Relaxed structures: Sc8Se7S5

In Sc8Se7S5, every Se atom was replaced by O or Te. Each began in the structure of Sc8Se7S5, and the atoms and the lattice relaxed within its symmetry.

Sc8Se7S5 (C2), relaxed in r2SCAN:
{"group": "C2", "cell": {"a": 10.561, "b": 7.657, "c": 12.507, "beta": 114.61}, "sites": [["S", "2a", 0, 0.7293, 0], ["S", "2b", 0, 0.5291, 0.5], ["S", "2b", 0, 0.9879, 0.5], ["S", "4c", 0.1783, 0.984, 0.8441], ["Sc", "4c", 0.0815, 0.7607, 0.6653], ["Sc", "4c", 0.0843, 0.499, 0.1635], ["Sc", "4c", 0.248, 0.7454, 0.0041], ["Sc", "4c", 0.2489, 0.5048, 0.5017], ["Se", "2a", 0, 0.2453, 0], ["Se", "4c", 0.165, 0.2571, 0.3363], ["Se", "4c", 0.1677, 0.503, 0.8339], ["Se", "4c", 0.1715, 0.7503, 0.334]]}

Sc8S5O7 (C2), relaxed in PBEsol:
{"group": "C2", "cell": {"a": 9.725, "b": 6.623, "c": 10.562, "beta": 111.69}, "sites": [["O", "2a", 0, 0.6464, 0], ["O", "4c", 0.1185, 0.727, 0.3106], ["O", "4c", 0.2176, 0.9426, 0.8651], ["O", "4c", 0.2236, 0.3301, 0.3695], ["S", "2a", 0, 0.1768, 0], ["S", "2b", 0, 0.0711, 0.5], ["S", "2b", 0, 0.5313, 0.5], ["S", "4c", 0.1702, 0.4613, 0.8109], ["Sc", "4c", 0.084, 0.8028, 0.6846], ["Sc", "4c", 0.0852, 0.4682, 0.177], ["Sc", "4c", 0.2358, 0.7027, 0.0076], ["Sc", "4c", 0.238, 0.6025, 0.4817]]}

Sc8Te7S5 (C2), relaxed in r2SCAN:
{"group": "C2", "cell": {"a": 10.843, "b": 8.149, "c": 13.111, "beta": 114.07}, "sites": [["S", "2a", 0, 0.7128, 0], ["S", "2b", 0, 0.5543, 0.5], ["S", "2b", 0, 0.979, 0.5], ["S", "4c", 0.1811, 0.9733, 0.848], ["Sc", "4c", 0.0795, 0.7736, 0.6595], ["Sc", "4c", 0.0897, 0.4985, 0.1571], ["Sc", "4c", 0.2363, 0.7508, 0.9973], ["Sc", "4c", 0.2421, 0.5074, 0.499], ["Te", "2a", 0, 0.2285, 0], ["Te", "4c", 0.1493, 0.2535, 0.333], ["Te", "4c", 0.1701, 0.5004, 0.8293], ["Te", "4c", 0.1816, 0.7551, 0.33]]}

Sc8Te7S5 (C2), relaxed in PBEsol:
{"group": "C2", "cell": {"a": 10.674, "b": 7.985, "c": 12.895, "beta": 114.15}, "sites": [["S", "2a", 0, 0.7175, 0], ["S", "2b", 0, 0.5526, 0.5], ["S", "2b", 0, 0.9845, 0.5], ["S", "4c", 0.1797, 0.9761, 0.8486], ["Sc", "4c", 0.0798, 0.7758, 0.6605], ["Sc", "4c", 0.089, 0.4988, 0.1569], ["Sc", "4c", 0.2377, 0.747, 0.9996], ["Sc", "4c", 0.2419, 0.5077, 0.4972], ["Te", "2a", 0, 0.222, 0], ["Te", "4c", 0.1458, 0.2493, 0.3301], ["Te", "4c", 0.1709, 0.498, 0.8263], ["Te", "4c", 0.183, 0.7589, 0.3277]]}

Sc8Te7S5 (C2), held on the lattice of Sc8Se7S5, relaxed in r2SCAN:
{"group": "C2", "cell": {"a": 10.56, "b": 7.657, "c": 12.507, "beta": 114.61}, "sites": [["S", "2a", 0, 0.731, 0], ["S", "2b", 0, 0.5428, 0.5], ["S", "2b", 0, 0.9988, 0.5], ["S", "4c", 0.1764, 0.9851, 0.8453], ["Sc", "4c", 0.0805, 0.7787, 0.6609], ["Sc", "4c", 0.0875, 0.498, 0.1554], ["Sc", "4c", 0.238, 0.7448, 0.9993], ["Sc", "4c", 0.24, 0.5058, 0.4936], ["Te", "2a", 0, 0.2084, 0], ["Te", "4c", 0.1425, 0.2406, 0.3259], ["Te", "4c", 0.1681, 0.4928, 0.822], ["Te", "4c", 0.1804, 0.7638, 0.3235]]}

Sc8Te7S5 (C2), held on the lattice of Sc8Se7S5, relaxed in PBEsol:
{"group": "C2", "cell": {"a": 10.404, "b": 7.553, "c": 12.331, "beta": 114.57}, "sites": [["S", "2a", 0, 0.7365, 0], ["S", "2b", 0, 0.0033, 0.5], ["S", "2b", 0, 0.5393, 0.5], ["S", "4c", 0.1735, 0.9889, 0.8439], ["Sc", "4c", 0.0806, 0.7794, 0.6606], ["Sc", "4c", 0.0872, 0.4981, 0.1543], ["Sc", "4c", 0.2371, 0.7451, 0.9979], ["Sc", "4c", 0.2403, 0.5052, 0.492], ["Te", "2a", 0, 0.2024, 0], ["Te", "4c", 0.1388, 0.2363, 0.3233], ["Te", "4c", 0.1687, 0.4905, 0.8198], ["Te", "4c", 0.1817, 0.7658, 0.3219]]}
